Relaxed structures: Ge

In pure Ge, every Ge atom was replaced by Al, Si or Sb. Each began in the structure of Ge, and the atoms and the lattice relaxed within its symmetry.

Al (R-3c), unstable to distortion according to a learned potential, relaxed in r2SCAN (VASP):
{"group": "R-3c", "cell": {"a": 9.047, "c": 5.505}, "sites": [["Al", "6a", 0, 0, 0.25], ["Al", "18e", 0, 0.4681, 0.75]]}

Al (R-3c), unstable to distortion according to a learned potential, relaxed in PBE (VASP):
{"group": "R-3c", "cell": {"a": 9.168, "c": 5.606}, "sites": [["Al", "6a", 0, 0, 0.25], ["Al", "18e", 0, 0.466, 0.75]]}

Sb (R-3), unstable to distortion according to a learned potential, relaxed in r2SCAN (VASP):
{"group": "R-3", "cell": {"a": 11.024, "c": 7.283}, "sites": [["Sb", "6c", 0, 0, 0.3017], ["Sb", "18f", 0.071, 0.2592, 0.1064]]}

Sb (R-3), unstable to distortion according to a learned potential, relaxed in PBE (VASP):
{"group": "R-3", "cell": {"a": 10.912, "c": 7.285}, "sites": [["Sb", "6c", 0, 0, 0.2991], ["Sb", "18f", 0.0645, 0.4815, 0.7741]]}
